Orthorhombic CrFe3 from first principles

This crystal was modelled from CrRu3 (Pmmn) by replacing Ru by Fe.

Method
Our DFT code relaxed the cell in PBEsol, with our DFT code's soft PAW datasets, plane waves to 420 eV, Gaussian smearing of 0.1 eV. A copy was also relaxed with the machine-learned potential MACE-MPA-0 and r2SCAN (our DFT code).

Computing times, on virtual CPUs of a shared AMD EPYC server
Method | k-points | One run
PBEsol (our DFT code) | 9×7×9 | 35 s on 1 CPU
MS-B86bl (VASP) | 9×7×9 | not given
r2SCAN (our DFT code) | 9×7×9 | 29 s on 1 CPU
MACE-MPA-0 | n/a | under 1 s on 1 CPU
One run is the wall time to compute the 8-atom cell from scratch, at fixed geometry with those k-points, plus any analysis of its bands, orbitals and charges, which differs between methods.

The properties listed below are for a state with no moment on Cr or Fe. The density of states is a broadened average over interpolated bands, and can be 20% or more from the value at the Fermi level itself.

Structure
The crystal is orthorhombic (Pmmn). Its primitive cell in POSCAR format:
CrFe3
1.0
3.8993 0 0
0 4.8985 0
0 0 4.2508
Cr Fe
2 6
Direct
0.5 0.5 0.1624
0 0 0.8376
0.5 0 0.1703
0 0.5 0.8297
0.5 0.7502 0.6648
0 0.7498 0.3352
0.5 0.2498 0.6648
0 0.2502 0.3352

Properties
Property | Method and value
Formation energy (eV/atom) | PBEsol gives −0.007, MACE-MPA-0 gives 0.084, r2SCAN gives 0.583
Volume per atom (Å³) | PBEsol gives 10.15, MACE-MPA-0 gives 10.84, r2SCAN gives 10.22
Bulk modulus (GPa) | PBEsol gives 311, MACE-MPA-0 gives 109, r2SCAN gives 310
Density of states at E_F (states/eV per atom) | PBEsol gives 1.31, r2SCAN gives 1.29
Shear modulus (GPa) | PBEsol gives 172, MACE-MPA-0 gives 67, r2SCAN gives 162
Debye temperature from elasticity (K) | PBEsol gives 670, MACE-MPA-0 gives 420, r2SCAN gives 652
Highest phonon at Γ (cm⁻¹) | PBEsol gives 308, MACE-MPA-0 gives 182, r2SCAN gives 306

It has no band gap in PBEsol, and the states at the Fermi level are mainly Fe d.

Stability
At 0 K, PBEsol finds no imaginary vibration at the zone centre.